Relaxed structures: TiAgCuAl9

In TiAgCuAl9, one Al atom in 36 (next to 8 Al, 2 Cu and 2 Ti) was replaced by Ga, Cd or Sn. All runs used one cell of 48 atoms, in which the atoms and the lattice relaxed.

TiAgCuAl9 (P4mm), relaxed in r2SCAN:
{"group": "P4mm", "cell": {"a": 3.92, "c": 12.189}, "sites": [["Ag", "1b", 0.5, 0.5, 0.6704], ["Al", "1a", 0, 0, 0.0004], ["Al", "1a", 0, 0, 0.329], ["Al", "1a", 0, 0, 0.6687], ["Al", "2c", 0, 0.5, 0.1609], ["Al", "2c", 0, 0.5, 0.4964], ["Al", "2c", 0, 0.5, 0.8427], ["Cu", "1b", 0.5, 0.5, 0.0024], ["Ti", "1b", 0.5, 0.5, 0.3291]]}

TiAgCuAl9 (P4mm), relaxed in PBEsol:
{"group": "P4mm", "cell": {"a": 3.915, "c": 12.196}, "sites": [["Ag", "1a", 0, 0, 0.6699], ["Al", "1b", 0.5, 0.5, 0.0004], ["Al", "1b", 0.5, 0.5, 0.329], ["Al", "1b", 0.5, 0.5, 0.6684], ["Al", "2c", 0, 0.5, 0.1613], ["Al", "2c", 0, 0.5, 0.4963], ["Al", "2c", 0, 0.5, 0.8421], ["Cu", "1a", 0, 0, 0.0037], ["Ti", "1a", 0, 0, 0.3292]]}

TiAgCuAl9 (P4mm), relaxed in HSE12s:
{"group": "P4mm", "cell": {"a": 3.942, "c": 12.269}, "sites": [["Ag", "1a", 0, 0, 0.6692], ["Al", "1b", 0.5, 0.5, 0.0008], ["Al", "1b", 0.5, 0.5, 0.3294], ["Al", "1b", 0.5, 0.5, 0.6674], ["Al", "2c", 0, 0.5, 0.1633], ["Al", "2c", 0, 0.5, 0.4947], ["Al", "2c", 0, 0.5, 0.8418], ["Cu", "1a", 0, 0, 0.0043], ["Ti", "1a", 0, 0, 0.3294]]}

TiAgCuAl9 (P4mm), relaxed in HSE06:
{"group": "P4mm", "cell": {"a": 3.939, "c": 12.271}, "sites": [["Ag", "1b", 0.5, 0.5, 0.6695], ["Al", "1a", 0, 0, 0.0006], ["Al", "1a", 0, 0, 0.3293], ["Al", "1a", 0, 0, 0.6676], ["Al", "2c", 0, 0.5, 0.1626], ["Al", "2c", 0, 0.5, 0.4951], ["Al", "2c", 0, 0.5, 0.842], ["Cu", "1b", 0.5, 0.5, 0.0044], ["Ti", "1b", 0.5, 0.5, 0.3292]]}

Ga substituting for Al (next to 8 Al, 2 Cu and 2 Ti) in TiAgCuAl9 (P4mm), 1 in 36, relaxed in r2SCAN:
48
Lattice="0 7.8422 0 -7.8307 0 0 3.9153 3.9211 12.2" pbc="T T T"
Cu -3.915 0.044 0.093
Cu -3.915 3.877 0.093
Al 0 1.961 1.882
Al -5.88 3.923 1.918
Al -1.951 3.923 1.918
Al 0 5.882 1.865
Al -5.88 7.841 1.918
Al -1.951 7.841 1.918
Al -3.915 1.961 1.975
Al -3.915 5.882 1.968
Al -5.876 1.961 4.044
Al -1.955 1.961 4.044
Ag 0 3.92 3.975
Al -5.877 5.882 4.038
Al -1.954 5.882 4.038
Ag 0 7.843 3.975
Ag -3.915 3.924 4.067
Ag -3.915 7.839 4.067
Al -1.952 3.923 6.141
Al 1.952 3.923 6.141
Al 0 5.882 6.132
Al -1.952 7.841 6.141
Al 1.952 7.841 6.141
Al -3.915 9.803 6.148
Al 0 9.803 6.134
Al -3.915 5.882 6.156
Ti -3.915 3.919 8.193
Ti 0 3.924 8.176
Al -1.954 5.882 8.185
Al 1.954 5.882 8.185
Ti -3.915 7.844 8.193
Ti 0 7.84 8.176
Al -1.964 9.803 8.166
Al 1.964 9.803 8.166
Al -1.94 3.922 10.238
Al 1.94 3.922 10.238
Al -3.915 5.882 10.236
Al 0 5.882 10.235
Al -1.94 7.841 10.238
Al 1.94 7.841 10.238
Al -3.915 9.803 10.245
Ga 0 9.803 10.197
Cu -3.915 3.914 12.098
Cu -3.915 7.85 12.098
Al -1.948 5.882 12.195
Al 1.948 5.882 12.195
Al -1.917 9.803 12.188
Al 1.917 9.803 12.188

Ga substituting for Al (next to 8 Al, 2 Cu and 2 Ti) in TiAgCuAl9 (P4mm), 1 in 36, relaxed in PBEsol:
48
Lattice="0 7.8306 0 -7.8213 0 0 3.9107 3.9153 12.2166" pbc="T T T"
Cu -3.911 3.869 0.166
Cu -3.911 7.877 0.166
Al 0 1.958 1.849
Al 0 5.873 1.814
Al -5.874 3.917 1.93
Al -1.948 3.917 1.93
Al -5.874 7.829 1.93
Al -1.948 7.829 1.93
Al -3.911 1.958 2.03
Al -3.911 5.873 2.022
Ag 0 3.919 3.923
Ag 0 7.827 3.923
Al -5.873 5.873 4.049
Al -1.948 5.873 4.049
Al -5.876 1.958 4.057
Al -1.945 1.958 4.057
Ag -3.911 3.916 4.141
Ag -3.911 7.83 4.141
Al 0 5.873 6.133
Al 0 9.788 6.135
Al -1.941 3.917 6.153
Al 1.941 3.917 6.153
Al -3.911 5.873 6.176
Al -1.941 7.829 6.153
Al 1.941 7.829 6.153
Al -3.911 9.788 6.169
Ti -3.911 3.912 8.207
Ti 0 3.919 8.181
Al -1.95 5.873 8.196
Al 1.95 5.873 8.196
Ti -3.911 7.833 8.207
Ti 0 7.827 8.181
Al -1.958 9.788 8.177
Al 1.958 9.788 8.177
Al -1.922 3.915 10.245
Al 1.922 3.915 10.245
Al -3.911 5.873 10.239
Al 0 5.873 10.245
Al -1.922 7.831 10.245
Al 1.922 7.831 10.245
Al -3.911 9.788 10.25
Ga 0 9.788 10.196
Cu -3.911 3.908 12.024
Cu -3.911 7.838 12.024
Al -1.936 5.873 12.21
Al 1.936 5.873 12.21
Al -1.891 9.788 12.2
Al 1.891 9.788 12.2

Ga substituting for Al (next to 8 Al, 2 Cu and 2 Ti) in TiAgCuAl9 (P4mm), 1 in 36, relaxed in HSE12s:
48
Lattice="0 7.8833 0 -7.8763 0 0 3.9382 3.9416 12.2814" pbc="T T T"
Cu -3.938 3.908 0.118
Cu -3.938 7.917 0.118
Al 0 1.971 1.873
Al -5.91 3.942 1.943
Al -1.966 3.942 1.943
Al 0 5.912 1.868
Al -5.91 7.883 1.943
Al -1.966 7.883 1.943
Al -3.938 1.971 2.025
Al -3.938 5.912 2.013
Ag 0 3.939 3.968
Ag 0 7.886 3.968
Al -5.911 1.971 4.091
Al -1.965 1.971 4.091
Al -5.91 5.912 4.083
Al -1.966 5.912 4.083
Ag -3.938 3.944 4.157
Ag -3.938 7.881 4.157
Al -1.954 3.944 6.204
Al 1.954 3.944 6.204
Al -3.938 5.912 6.226
Al 0 5.912 6.186
Al -1.954 7.881 6.204
Al 1.954 7.881 6.204
Al -3.938 9.854 6.219
Al 0 9.854 6.19
Ti -3.938 3.939 8.245
Ti 0 3.945 8.227
Al -1.962 5.912 8.235
Al 1.962 5.912 8.235
Ti -3.938 7.886 8.245
Ti 0 7.88 8.227
Al -1.97 9.854 8.22
Al 1.97 9.854 8.22
Al -1.946 3.944 10.276
Al 1.946 3.944 10.276
Al -3.938 5.912 10.265
Al 0 5.912 10.28
Al -1.946 7.881 10.276
Al 1.946 7.881 10.276
Al -3.938 9.854 10.273
Ga 0 9.854 10.261
Cu -3.938 3.935 12.093
Cu -3.938 7.889 12.093
Al -1.956 5.912 12.268
Al 1.956 5.912 12.268
Al -1.938 9.854 12.267
Al 1.938 9.854 12.267

Ga substituting for Al (next to 8 Al, 2 Cu and 2 Ti) in TiAgCuAl9 (P4mm), 1 in 36, relaxed in HSE06:
48
Lattice="0 7.8766 0 -7.8746 0 0 3.9373 3.9383 12.309" pbc="T T T"
Cu -3.937 3.896 0.25
Cu -3.937 7.919 0.25
Al 0 1.969 1.805
Al 0 5.907 1.789
Al -5.913 3.939 1.949
Al -1.962 3.939 1.949
Al -5.913 7.876 1.949
Al -1.962 7.876 1.949
Al -3.937 1.969 2.102
Al -3.937 5.907 2.079
Ag 0 3.941 3.878
Ag 0 7.874 3.878
Al -5.917 1.969 4.107
Al -1.958 1.969 4.107
Al -5.91 5.907 4.097
Al -1.964 5.907 4.097
Ag -3.937 3.94 4.255
Ag -3.937 7.875 4.255
Al -1.943 3.939 6.216
Al 1.943 3.939 6.216
Al 0 5.907 6.178
Al -1.943 7.875 6.216
Al 1.943 7.875 6.216
Al -3.937 9.846 6.249
Al 0 9.846 6.184
Al -3.937 5.907 6.255
Ti 0 3.943 8.239
Ti 0 7.872 8.239
Al -1.965 9.846 8.237
Al 1.965 9.846 8.237
Ti -3.937 3.936 8.273
Al -1.957 5.907 8.251
Al 1.957 5.907 8.251
Ti -3.937 7.879 8.273
Al -1.923 3.94 10.302
Al 1.923 3.94 10.302
Al -3.937 5.907 10.286
Al 0 5.907 10.307
Al -1.923 7.875 10.302
Al 1.923 7.875 10.302
Al -3.937 9.846 10.292
Ga 0 9.846 10.282
Cu -3.937 3.93 12.004
Cu -3.937 7.885 12.004
Al -1.936 5.907 12.295
Al 1.936 5.907 12.295
Al -1.91 9.846 12.29
Al 1.91 9.846 12.29

Cd substituting for Al (next to 8 Al, 2 Cu and 2 Ti) in TiAgCuAl9 (P4mm), 1 in 36, relaxed in r2SCAN:
48
Lattice="0 7.8583 0 -7.8541 0 0 3.9271 3.9291 12.2291" pbc="T T T"
Al -5.966 5.894 0.025
Al -1.888 5.894 0.025
Cu -3.927 0.064 0.096
Cu -3.927 3.865 0.096
Al 0 1.965 1.869
Al -5.883 3.927 1.929
Al -1.971 3.927 1.929
Al -3.927 5.894 1.93
Al -5.883 7.86 1.929
Al -1.971 7.86 1.929
Al -3.927 1.965 1.977
Al 0 5.894 1.953
Ag 0 3.909 3.955
Ag 0 7.878 3.955
Al -5.886 1.965 4.052
Al -1.968 1.965 4.052
Ag -3.927 3.93 4.099
Al -5.885 5.894 4.052
Al -1.969 5.894 4.052
Ag -3.927 7.857 4.099
Al 0 5.894 6.132
Al -1.947 3.932 6.151
Al 1.947 3.932 6.151
Al -3.927 5.894 6.162
Al -1.947 7.855 6.151
Al 1.947 7.855 6.151
Al -3.927 9.823 6.161
Al 0 9.823 6.154
Ti -3.927 3.926 8.197
Ti 0 3.967 8.174
Al -1.963 5.894 8.191
Al 1.963 5.894 8.191
Ti 0 7.82 8.174
Ti -3.927 7.861 8.197
Al -1.961 9.823 8.181
Al 1.961 9.823 8.181
Al -3.927 5.894 10.246
Al -3.927 9.823 10.232
Al -1.979 3.952 10.255
Al 1.979 3.952 10.255
Al 0 5.894 10.25
Al -1.979 7.835 10.255
Al 1.979 7.835 10.255
Cd 0 9.823 10.342
Cu -3.927 3.942 12.133
Cu -3.927 7.846 12.133
Al -1.952 5.894 12.219
Al 1.952 5.894 12.219

Cd substituting for Al (next to 8 Al, 2 Cu and 2 Ti) in TiAgCuAl9 (P4mm), 1 in 36, relaxed in PBEsol:
48
Lattice="0 7.8426 0 -7.8425 0 0 3.9213 3.9213 12.2453" pbc="T T T"
Al -5.945 5.882 0.024
Al -1.898 5.882 0.024
Cu -3.921 3.876 0.149
Cu -3.921 7.888 0.149
Al 0 1.961 1.825
Al -5.872 3.918 1.941
Al -1.971 3.918 1.941
Al 0 5.882 1.927
Al -5.872 7.846 1.941
Al -1.971 7.846 1.941
Al -3.921 1.961 2.028
Al -3.921 5.882 1.993
Ag 0 3.897 3.899
Ag 0 7.867 3.899
Al -5.882 1.961 4.065
Al -1.961 1.961 4.065
Al -5.882 5.882 4.067
Al -1.961 5.882 4.067
Ag -3.921 3.922 4.172
Ag -3.921 7.842 4.172
Al 0 5.882 6.135
Al -1.935 3.923 6.163
Al 1.935 3.923 6.163
Al -3.921 5.882 6.185
Al -1.935 7.841 6.163
Al 1.935 7.841 6.163
Al -3.921 9.803 6.186
Al 0 9.803 6.157
Ti -3.921 3.918 8.212
Ti 0 3.96 8.182
Al -1.958 5.882 8.2
Al 1.958 5.882 8.2
Ti -3.921 7.846 8.212
Ti 0 7.804 8.182
Al -1.951 9.803 8.201
Al 1.951 9.803 8.201
Al -3.921 5.882 10.249
Al -3.921 9.803 10.238
Al -1.958 3.941 10.259
Al 1.958 3.941 10.259
Al 0 5.882 10.255
Al -1.958 7.822 10.259
Al 1.958 7.822 10.259
Cd 0 9.803 10.362
Cu -3.921 3.93 12.044
Cu -3.921 7.834 12.044
Al -1.933 5.882 12.232
Al 1.933 5.882 12.232

Cd substituting for Al (next to 8 Al, 2 Cu and 2 Ti) in TiAgCuAl9 (P4mm), 1 in 36, relaxed in HSE12s:
48
Lattice="0 7.8961 0 -7.9034 0 0 3.9517 3.948 12.3277" pbc="T T T"
Al -6.016 5.922 0.03
Al -1.887 5.922 0.03
Cu -3.952 3.912 0.165
Cu -3.952 7.932 0.165
Al 0 1.974 1.807
Al -3.952 1.974 2.049
Al -5.912 3.943 1.96
Al -1.991 3.943 1.96
Al -3.952 5.922 2.037
Al 0 5.922 1.953
Al -5.912 7.901 1.96
Al -1.991 7.901 1.96
Ag 0 3.886 3.894
Ag 0 7.958 3.894
Al -5.9 1.974 4.113
Al -2.003 1.974 4.113
Al -5.948 5.922 4.114
Al -1.956 5.922 4.114
Ag -3.952 3.967 4.242
Ag -3.952 7.877 4.242
Al -1.942 3.949 6.226
Al 1.942 3.949 6.226
Al 0 5.922 6.193
Al -1.942 7.895 6.226
Al 1.942 7.895 6.226
Al 0 9.87 6.214
Al -3.952 5.922 6.253
Al -3.952 9.87 6.257
Ti 0 3.984 8.234
Al -1.968 5.922 8.248
Al 1.968 5.922 8.248
Ti 0 7.86 8.234
Ti -3.952 3.944 8.265
Ti -3.952 7.9 8.265
Al -1.964 9.87 8.256
Al 1.964 9.87 8.256
Al -1.975 3.973 10.298
Al 1.975 3.973 10.298
Al -3.952 5.922 10.275
Al 0 5.922 10.299
Al -1.975 7.871 10.298
Al 1.975 7.871 10.298
Al -3.952 9.87 10.276
Cd 0 9.87 10.447
Cu -3.952 3.965 12.072
Cu -3.952 7.879 12.072
Al -1.95 5.922 12.299
Al 1.949 5.922 12.299

Cd substituting for Al (next to 8 Al, 2 Cu and 2 Ti) in TiAgCuAl9 (P4mm), 1 in 36, relaxed in HSE06:
48
Lattice="0 7.8837 0 -7.9042 0 0 3.9521 3.9419 12.3511" pbc="T T T"
Al -6.015 5.913 0.03
Al -1.889 5.913 0.03
Cu -3.952 3.927 0.24
Cu -3.952 7.898 0.24
Al 0 1.971 1.741
Al 0 5.913 1.933
Al -5.911 3.936 1.966
Al -1.993 3.936 1.966
Al -5.911 7.89 1.966
Al -1.993 7.89 1.966
Al -3.952 1.971 2.087
Al -3.952 5.913 2.099
Ag 0 3.859 3.833
Ag 0 7.967 3.833
Al -5.895 1.971 4.125
Al -2.009 1.971 4.125
Al -5.96 5.913 4.13
Al -1.944 5.913 4.13
Ag -3.952 3.966 4.305
Ag -3.952 7.86 4.305
Al -1.935 3.943 6.236
Al 1.935 3.943 6.236
Al 0 5.913 6.197
Al -1.935 7.883 6.236
Al 1.935 7.883 6.236
Al 0 9.855 6.21
Al -3.952 5.913 6.275
Al -3.952 9.855 6.278
Ti 0 3.975 8.247
Ti 0 7.851 8.247
Ti -3.952 3.938 8.288
Al -1.964 5.913 8.263
Al 1.964 5.913 8.263
Ti -3.952 7.888 8.288
Al -1.959 9.855 8.276
Al 1.959 9.855 8.276
Al -1.959 3.965 10.321
Al 1.959 3.965 10.321
Al -3.952 5.913 10.295
Al 0 5.913 10.317
Al -1.959 7.861 10.321
Al 1.959 7.861 10.321
Al -3.952 9.855 10.294
Cd 0 9.855 10.484
Cu -3.952 3.957 12.009
Cu -3.952 7.868 12.009
Al -1.928 5.913 12.318
Al 1.928 5.913 12.318

Sn substituting for Al (next to 8 Al, 2 Cu and 2 Ti) in TiAgCuAl9 (P4mm), 1 in 36, relaxed in r2SCAN:
48
Lattice="0 8.0104 0.1064 -7.8189 0 0 3.9095 4.1688 12.4987" pbc="T T T"
Al -6.179 5.612 0.1
Al -1.639 5.612 0.1
Cu -3.909 0.773 0.334
Al -5.563 2.682 0.254
Al -2.256 2.682 0.254
Cu -3.909 4.618 0.758
Al -6.266 8.183 1.165
Al -1.553 8.183 1.165
Al 0 2.513 1.809
Al -3.909 6.793 2.051
Al 0 5.956 2.213
Al -3.909 2.063 2.473
Al -5.612 4.301 2.513
Al -2.206 4.301 2.513
Ag 0 8.275 3.417
Ag 0 4.062 4.202
Al -5.965 2.006 4.251
Al -1.853 2.006 4.251
Al -5.88 6.279 4.265
Al -1.939 6.279 4.265
Ag -3.909 8.12 4.461
Ag -3.909 4.074 4.624
Al 0 6.001 6.342
Al -1.886 3.994 6.377
Al 1.886 3.994 6.377
Al -3.909 6.015 6.412
Al -1.895 8.003 6.39
Al 1.895 8.003 6.39
Al 0 10 6.443
Al -3.909 10.008 6.456
Ti -3.909 3.944 8.435
Al -1.939 5.938 8.415
Al 1.94 5.938 8.415
Ti -3.909 7.929 8.38
Ti 0 7.963 8.425
Al -1.95 9.982 8.416
Al 1.95 9.982 8.416
Ti 0 3.963 8.455
Al -1.989 7.899 10.338
Al 1.989 7.899 10.338
Al -3.909 9.86 10.348
Al -1.845 4.019 10.523
Al 1.845 4.019 10.523
Al -3.909 5.893 10.468
Al 0 6.041 10.512
Sn 0 9.897 10.732
Cu -3.909 11.766 11.797
Cu -3.909 7.869 11.942

Sn substituting for Al (next to 8 Al, 2 Cu and 2 Ti) in TiAgCuAl9 (P4mm), 1 in 36, relaxed in PBEsol:
48
Lattice="0 7.986 0.0702 -7.8131 0 0 3.9066 4.1003 12.4457" pbc="T T T"
Al -6.162 5.624 0.096
Al -1.651 5.624 0.096
Cu -3.906 0.72 0.231
Al -5.57 2.647 0.206
Al -2.243 2.647 0.206
Cu -3.906 4.576 0.699
Al -6.241 8.158 1.199
Al -1.572 8.158 1.199
Al 0 2.489 1.771
Al -3.906 6.747 2.005
Al 0 5.851 2.2
Al -3.906 1.916 2.419
Al -5.567 4.224 2.496
Al -2.246 4.224 2.496
Ag 0 8.19 3.396
Al -5.948 1.936 4.196
Al -1.864 1.936 4.196
Ag 0 3.967 4.167
Al -5.88 6.239 4.203
Al -1.933 6.239 4.203
Ag -3.906 8.038 4.458
Ag -3.906 4.033 4.611
Al -1.879 3.958 6.333
Al 1.88 3.958 6.333
Al 0 5.955 6.281
Al -1.888 7.955 6.34
Al 1.889 7.955 6.34
Al -3.906 5.97 6.372
Al 0 9.941 6.364
Al -3.906 9.956 6.393
Ti -3.906 7.892 8.32
Ti -3.906 3.918 8.403
Ti 0 3.933 8.407
Al -1.939 5.898 8.361
Al 1.939 5.898 8.361
Ti 0 7.926 8.362
Al -1.947 9.942 8.355
Al 1.947 9.942 8.355
Al -1.99 7.87 10.268
Al 1.99 7.87 10.268
Al -3.906 9.83 10.285
Al -3.906 5.862 10.428
Al 0 6.023 10.428
Al -1.83 4.008 10.511
Al 1.831 4.008 10.511
Sn 0 9.862 10.674
Cu -3.906 11.72 11.755
Cu -3.906 7.843 11.88

Sn substituting for Al (next to 8 Al, 2 Cu and 2 Ti) in TiAgCuAl9 (P4mm), 1 in 36, relaxed in HSE12s:
48
Lattice="0 8.0126 0.0575 -7.878 0 0 3.939 4.0937 12.4843" pbc="T T T"
Al -6.183 5.679 0.07
Al -1.695 5.679 0.07
Al -5.671 2.593 0.169
Al -2.207 2.593 0.169
Cu -3.939 0.703 0.252
Cu -3.939 4.523 0.699
Al -6.268 8.163 1.253
Al -1.61 8.163 1.253
Al 0 2.436 1.76
Al -3.939 6.724 2.042
Al 0 5.89 2.171
Al -3.939 1.997 2.412
Al -5.676 4.234 2.448
Al -2.202 4.234 2.448
Ag 0 8.218 3.459
Al -5.963 1.96 4.234
Al -1.915 1.96 4.234
Ag 0 3.959 4.162
Al -5.923 6.216 4.229
Al -1.955 6.216 4.229
Ag -3.939 8.065 4.463
Ag -3.939 4.065 4.582
Al 0 5.962 6.304
Al -1.904 3.956 6.368
Al 1.904 3.956 6.368
Al -3.939 5.971 6.409
Al -1.902 7.966 6.356
Al 1.902 7.966 6.356
Al -3.939 9.991 6.423
Al 0 9.961 6.375
Ti -3.939 7.91 8.344
Ti -3.939 3.916 8.43
Ti 0 3.937 8.435
Al -1.949 5.913 8.376
Al 1.949 5.913 8.376
Ti 0 7.945 8.38
Al -1.961 9.962 8.371
Al 1.962 9.962 8.371
Al -1.994 7.892 10.294
Al 1.994 7.892 10.294
Al -3.939 9.864 10.306
Al -3.939 5.893 10.401
Al -1.878 4.005 10.496
Al 1.878 4.005 10.496
Al 0 6.023 10.451
Sn 0 9.904 10.692
Cu -3.939 11.788 11.794
Cu -3.939 7.876 11.896

Sn substituting for Al (next to 8 Al, 2 Cu and 2 Ti) in TiAgCuAl9 (P4mm), 1 in 36, relaxed in HSE06:
48
Lattice="0 8.0265 0.0638 -7.8613 0 0 3.9306 4.1104 12.5168" pbc="T T T"
Al -6.204 5.668 0.076
Al -1.657 5.668 0.076
Al -5.616 2.668 0.21
Al -2.245 2.668 0.21
Cu -3.93 0.758 0.292
Cu -3.93 4.625 0.708
Al -6.283 8.21 1.181
Al -1.578 8.21 1.181
Al 0 2.496 1.753
Al -3.93 6.804 2.046
Al 0 5.922 2.19
Al -3.93 1.993 2.473
Al -5.625 4.277 2.487
Al -2.236 4.277 2.487
Ag 0 8.262 3.404
Ag 0 3.995 4.151
Al -5.916 6.253 4.245
Al -1.945 6.253 4.245
Al -5.977 1.962 4.253
Al -1.884 1.962 4.253
Ag -3.93 8.081 4.491
Ag -3.93 4.058 4.628
Al 0 5.963 6.324
Al -1.887 3.949 6.382
Al 1.887 3.949 6.382
Al -3.93 5.976 6.424
Al -1.896 7.97 6.383
Al 1.896 7.97 6.383
Al -3.93 9.991 6.443
Al 0 9.968 6.405
Ti -3.93 3.906 8.442
Al -1.944 5.907 8.404
Al 1.944 5.907 8.404
Ti -3.93 7.903 8.373
Ti 0 7.944 8.412
Al -1.954 9.965 8.4
Al 1.955 9.965 8.4
Ti 0 3.928 8.463
Al -1.986 7.887 10.324
Al 1.987 7.887 10.324
Al -3.93 9.862 10.327
Al -3.93 5.878 10.441
Al -1.864 3.995 10.52
Al 1.864 3.995 10.52
Al 0 6.022 10.497
Sn 0 9.904 10.731
Cu -3.93 11.785 11.784
Cu -3.93 7.87 11.9
